Relaxed structures: SrAs2S4

One point defect at a time was put into SrAs2S4: S vacancy (site 3 of 4); Cu interstitial. The perfect cell has 35 atoms. Its lattice was held, and the atoms relaxed.

A neutral S vacancy (site 3 of 4) in SrAs2S4 (P1), 35-atom cell, relaxed in r2SCAN:
34
Lattice="7.4041 -5.777 0.0193 -4.1684 -7.0931 5.7486 -9.3384 -4.0535 -5.794" pbc="T T T"
As -4.204 -7.682 -4.059
S -0.772 -7.542 -3.65
S -6.468 -7.452 -3.432
As -6.837 -5.211 -3.296
S -1.772 -11.06 -3.065
As -1.168 -5.317 -3.134
As -5.137 -11.015 -3.01
S -3.405 -5.162 -2.985
S -3.645 -8.66 -0.481
S -8.019 -14.102 -0.351
S -9.746 -8.337 -0.427
S -0.147 -2.806 -0.401
Sr -6.11 -16.661 -0.164
Sr -7.894 -11.005 -0.115
Sr -1.948 -11.149 0.041
S 0.89 -10.211 -0.003
Sr -3.788 -5.685 -0.038
Sr 1.69 -5.209 0.185
S -10.757 -11.593 0.385
S -0.964 -6.424 0.464
S -5.01 -11.458 0.592
S 4.564 -5.845 0.812
S -6.555 -7.952 0.902
As -4.553 -9.049 1.456
As -2.651 -14.748 1.643
As -0.444 -3.295 1.7
S 4.684 -9.086 2.062
As 0.763 -10.177 2.199
As -1.283 -7.102 2.537
S -1.388 -9.481 2.565
S 2.005 -6.969 2.744
S -3.536 -6.829 2.708
S -2.013 -12.684 2.815
As 0.286 -12.713 2.866

A neutral S vacancy (site 3 of 4) in SrAs2S4 (P1), 35-atom cell, relaxed in PBEsol:
34
Lattice="7.2526 -5.6374 -0.363 -4.2677 -6.7783 5.6035 -8.9842 -4.1292 -5.545" pbc="T T T"
As -3.917 -7.586 -4.032
S -0.717 -7.621 -3.758
S -6.21 -7.498 -3.428
S -1.631 -10.958 -3.276
As -0.989 -5.404 -3.178
As -4.877 -10.997 -3.101
S -3.26 -5.168 -3.067
As -6.575 -5.305 -3.033
S -3.602 -8.402 -0.619
S -7.926 -13.735 -0.525
S -0.16 -2.717 -0.513
S -9.624 -8.178 -0.382
Sr -7.732 -10.716 -0.305
S 0.775 -9.743 -0.306
Sr -1.94 -10.891 -0.208
Sr -3.902 -5.51 -0.156
Sr 1.676 -5.069 -0.17
S -4.921 -11.183 0.436
S -1.054 -5.974 0.419
S -10.557 -11.161 0.532
S 4.473 -5.671 0.534
S -6.44 -7.661 0.879
As -2.693 -14.555 1.29
As -4.43 -8.783 1.383
S 4.501 -8.95 1.562
As -0.466 -3.335 1.58
As 0.728 -9.791 1.913
S -1.451 -9.186 2.341
S 1.887 -6.786 2.366
S -2.014 -12.328 2.49
As 0.265 -12.326 2.509
As -1.318 -6.852 2.454
S -3.589 -6.619 2.577
Sr 2.904 -12.148 5.079

A neutral Cu interstitial in SrAs2S4 (P1), 35-atom cell, relaxed in r2SCAN:
36
Lattice="7.4041 -5.777 0.0193 -4.1684 -7.0931 5.7486 -9.3384 -4.0535 -5.794" pbc="T T T"
As -4.179 -7.423 -3.981
S -0.776 -7.652 -3.576
S -6.528 -7.625 -3.626
As -5.1 -11.098 -3.361
As -6.871 -5.385 -3.281
S -1.879 -11.165 -3.078
S -3.851 -5.397 -3.028
Cu -2.052 -2.091 -1.178
S -8.033 -14.081 -0.352
S 1.64 -8.663 -0.395
S -4.035 -8.531 -0.357
S -0.174 -2.935 -0.368
S -9.624 -8.426 -0.323
Sr -6.218 -16.521 0.014
Sr -7.975 -11.081 0.019
Sr -2.244 -11.149 -0.027
Sr 1.643 -5.558 -0.013
Sr -3.995 -5.505 -0.016
S 4.453 -6.394 0.289
S -5.117 -11.656 0.507
S -10.855 -11.605 0.47
S -1.182 -6.139 0.542
S -6.844 -6.081 0.563
As 1.327 -9.21 1.677
As -4.253 -9.087 1.712
As -2.631 -14.681 1.777
As -0.458 -3.446 1.789
S -0.979 -9.21 2.183
S 4.663 -9.272 2.253
S -6.601 -9.018 2.392
As -5.084 -12.507 2.534
As 0.334 -12.586 2.63
As -1.397 -6.996 2.556
S -2.552 -12.509 2.726
S 1.932 -7.082 2.707
S -3.732 -6.974 2.76
